Relaxed structures: BaPtZn

In BaPtZn, every Zn atom was replaced by Cu, Ga or Sb. Each began in the structure of BaPtZn, and the atoms and the lattice relaxed within its symmetry.

BaPtZn (P-6m2), relaxed in LDA (VASP):
{"group": "P-6m2", "cell": {"a": 4.354, "c": 4.443}, "sites": [["Ba", "1a", 0, 0, 0], ["Pt", "1d", "1/3", "2/3", 0.5], ["Zn", "1f", "2/3", "1/3", 0.5]]}

BaPtZn (P-6m2), relaxed in BLYP (SIESTA):
{"group": "P-6m2", "cell": {"a": 4.572, "c": 4.675}, "sites": [["Ba", "1a", 0, 0, 0], ["Pt", "1d", "1/3", "2/3", 0.5], ["Zn", "1f", "2/3", "1/3", 0.5]]}

BaPtCu (P-6m2), relaxed in LDA (VASP):
{"group": "P-6m2", "cell": {"a": 4.275, "c": 4.375}, "sites": [["Ba", "1a", 0, 0, 0], ["Cu", "1f", "2/3", "1/3", 0.5], ["Pt", "1d", "1/3", "2/3", 0.5]]}

BaPtCu (P-6m2), relaxed in BLYP (SIESTA):
{"group": "P-6m2", "cell": {"a": 4.494, "c": 4.615}, "sites": [["Ba", "1a", 0, 0, 0], ["Cu", "1f", "2/3", "1/3", 0.5], ["Pt", "1d", "1/3", "2/3", 0.5]]}

BaPtGa (P-6m2), relaxed in PBEsol (our DFT code):
{"group": "P-6m2", "cell": {"a": 4.366, "c": 4.662}, "sites": [["Ba", "1a", 0, 0, 0], ["Ga", "1f", "2/3", "1/3", 0.5], ["Pt", "1d", "1/3", "2/3", 0.5]]}

BaPtGa (P-6m2), relaxed in LDA (VASP):
{"group": "P-6m2", "cell": {"a": 4.331, "c": 4.598}, "sites": [["Ba", "1a", 0, 0, 0], ["Ga", "1f", "2/3", "1/3", 0.5], ["Pt", "1d", "1/3", "2/3", 0.5]]}

BaPtGa (P-6m2), relaxed in BLYP (SIESTA):
{"group": "P-6m2", "cell": {"a": 4.551, "c": 4.815}, "sites": [["Ba", "1a", 0, 0, 0], ["Ga", "1f", "2/3", "1/3", 0.5], ["Pt", "1d", "1/3", "2/3", 0.5]]}

BaPtSb (P-6m2), relaxed in LDA (VASP):
{"group": "P-6m2", "cell": {"a": 4.521, "c": 4.76}, "sites": [["Ba", "1a", 0, 0, 0], ["Pt", "1d", "1/3", "2/3", 0.5], ["Sb", "1f", "2/3", "1/3", 0.5]]}

BaPtSb (P-6m2), relaxed in BLYP (SIESTA):
{"group": "P-6m2", "cell": {"a": 4.75, "c": 4.951}, "sites": [["Ba", "1a", 0, 0, 0], ["Pt", "1d", "1/3", "2/3", 0.5], ["Sb", "1f", "2/3", "1/3", 0.5]]}

BaPtCu (P-6m2), held on the lattice of BaPtZn, relaxed in r2SCAN (our DFT code):
{"group": "P-6m2", "cell": {"a": 4.42, "c": 4.627}, "sites": [["Ba", "1a", 0, 0, 0], ["Cu", "1f", "2/3", "1/3", 0.5], ["Pt", "1d", "1/3", "2/3", 0.5]]}

BaPtCu (P-6m2), held on the lattice of BaPtZn, relaxed in PBEsol (our DFT code):
{"group": "P-6m2", "cell": {"a": 4.391, "c": 4.508}, "sites": [["Ba", "1a", 0, 0, 0], ["Cu", "1f", "2/3", "1/3", 0.5], ["Pt", "1d", "1/3", "2/3", 0.5]]}

BaPtCu (P-6m2), held on the lattice of BaPtZn, relaxed in LDA (VASP):
{"group": "P-6m2", "cell": {"a": 4.354, "c": 4.443}, "sites": [["Ba", "1a", 0, 0, 0], ["Cu", "1f", "2/3", "1/3", 0.5], ["Pt", "1d", "1/3", "2/3", 0.5]]}

BaPtCu (P-6m2), held on the lattice of BaPtZn, relaxed in BLYP (SIESTA):
{"group": "P-6m2", "cell": {"a": 4.571, "c": 4.675}, "sites": [["Ba", "1a", 0, 0, 0], ["Cu", "1f", "2/3", "1/3", 0.5], ["Pt", "1d", "1/3", "2/3", 0.5]]}
